Relaxed structures: BaMnRuP2

Films of BaMnRuP2 with (100) faces were cut to different thicknesses. Each has the bulk's composition, and bare surfaces. The in-plane lattice was held at the bulk's, and all atoms relaxed.

BaMnRuP2 (I-4m2), spin-polarized, relaxed in PBEsol (Quantum ESPRESSO):
{"group": "I-4m2", "cell": {"a": 3.892, "c": 12.377}, "sites": [["Ba", "2a", 0, 0, 0], ["Mn", "2d", 0, 0.5, 0.75], ["P", "4e", 0, 0, 0.347], ["Ru", "2c", 0, 0.5, 0.25]]}

The (100) surface of BaMnRuP2 (I-4m2), 3.9 Å film, spin-polarized, relaxed in PBEsol (Quantum ESPRESSO):
10
Lattice="12.3785 0 0 0 3.8915 0 0 0 14.9451" pbc="T T F"
P 2.367 1.946 5.471
Mn 3.378 0 6.053
P 9.962 1.946 6.628
Ba 0.054 0 6.781
Ru 8.996 0 7.214
Ru 2.807 1.946 7.731
Ba 6.243 1.946 8.164
P 3.773 0 8.317
Mn 9.567 1.946 8.892
P 8.556 0 9.475

The (100) surface of BaMnRuP2 (I-4m2), 5.8 Å film, spin-polarized, relaxed in PBEsol (Quantum ESPRESSO):
15
Lattice="12.3785 0 0 0 3.8915 0 0 0 16.8903" pbc="T T F"
Ba 6.297 1.946 6.419
P 2.027 1.946 6.506
Ru 9.162 0 6.582
P 10.284 1.946 6.56
Mn 3.09 0 6.693
P 4.594 0 8.445
P 7.925 0 8.445
Ba 12.334 0 8.445
Ru 3.34 1.946 8.445
Mn 9.117 1.946 8.445
Mn 3.09 0 10.197
Ru 9.162 0 10.308
P 10.284 1.946 10.331
P 2.027 1.946 10.385
Ba 6.297 1.946 10.471

The (100) surface of BaMnRuP2 (I-4m2), 7.8 Å film, spin-polarized, relaxed in PBEsol (Quantum ESPRESSO):
20
Lattice="12.3785 0 0 0 3.8915 0 0 0 18.8354" pbc="T T F"
P 2.182 1.946 6.292
Mn 3.229 0 6.616
Ba 6.292 1.946 6.6
P 10.097 1.946 6.552
Ru 8.99 0 6.748
Ba 12.371 0 7.909
Ru 3.273 1.946 8.373
P 4.515 0 8.545
Mn 9.166 1.946 8.598
P 7.967 0 8.748
P 1.778 1.946 10.087
Mn 2.977 0 10.237
P 10.704 1.946 10.29
Ru 9.462 0 10.463
Ba 6.181 1.946 10.927
Ru 2.801 1.946 12.087
Ba 0.103 0 12.235
Mn 9.418 1.946 12.219
P 3.908 0 12.283
P 8.371 0 12.543
